Computed properties of Mn2AgSnS4 (I-4)

This crystal was derived from Mn2AgSnSe4 (I-42m) by replacing Se by S.

We optimised the atoms and lattice with plane-wave r2SCAN in VASP, keeping the symmetry. For comparison we relaxed it with PBEsol (VASP) and the machine-learned potential MACE-MPA-0.

Computing times, on virtual CPUs of a shared Intel Xeon server
Method | k-points | One run
r2SCAN (VASP) | 9×9×9 | not given
r2SCAN (GPAW) | 9×9×9 | 20 min on 8 CPUs
PBEsol (VASP) | 9×9×9 | not given
v2-sregTM (VASP) | 9×9×9 | not given
MACE-MPA-0 | n/a | under 1 s on 1 CPU
PBEsol+DMFT (w2dynamics) | 6×6×6 | not given
One run is the wall time to compute the 8-atom cell from scratch, at fixed geometry with those k-points, plus any analysis of its bands, orbitals and charges, which differs between methods. DMFT's k-points and times are for primitive cells, which can have fewer atoms, and one run covers its bands and all the iterations of its loop.

To within 0.02 Å, the relaxed crystal has the higher symmetry I-42m. In a test of crystals so near a higher symmetry, about one in twenty had stopped over 1 meV per atom short of its minimum. r2SCAN tends to overstate a metal's moments. The formation energy's elemental references include antiferromagnetic fcc Mn and the S8 molecule. The density of states is a broadened average over interpolated bands, and can be 20% or more from the value at the Fermi level itself. Bulk Mn2AgSnS4 was computed with one antiparallel order, which can lower its symmetry. At its relaxed geometry under PBEsol, the parallel order ends about 140 meV per magnetic atom higher, and no other order was tried.

{"space_group": "I-4 (No. 82)", "abc_angstrom": [5.689, 5.689, 11.598], "angles": [90, 90, 90], "sites": [["Mn", "2d", 0.5, 0, 0.25], ["Mn", "2c", 0, 0.5, 0.25], ["S", "8g", 0.2534, 0.2536, 0.3632], ["Ag", "2a", 0, 0, 0], ["Sn", "2b", 0, 0, 0.5]]}

At 0 K, MACE-MPA-0 finds no imaginary vibration in a supercell of 64 atoms.

Property | Method and value
Formation energy (eV/atom) | r2SCAN gives −0.661, PBEsol gives −0.367, MACE-MPA-0 gives −0.423
Volume per atom (Å³) | r2SCAN gives 23.46, PBEsol gives 21.75, MACE-MPA-0 gives 23.76
Bulk modulus (GPa) | MACE-MPA-0 gives 48
Density of states at E_F (states/eV per atom) | r2SCAN gives 0.59, PBEsol gives 0.55

It has no band gap in r2SCAN, and the states at the Fermi level are mainly S p and Sn s. r2SCAN-L in the program VASP has no result, as it failed a test of convergence. Dynamical mean-field theory (PBEsol+DMFT in w2dynamics; U = 6 eV and J = 0.76 eV on Mn d; a static U of 3 eV on S p) describes the paramagnet at 600 K. Such results depend on U and J, and some true Mott insulators stay metals. The paramagnet is a bad metal with frozen moments, and no quasiparticles at the Fermi level. It has unscreened d moments of up to 4.4 μB.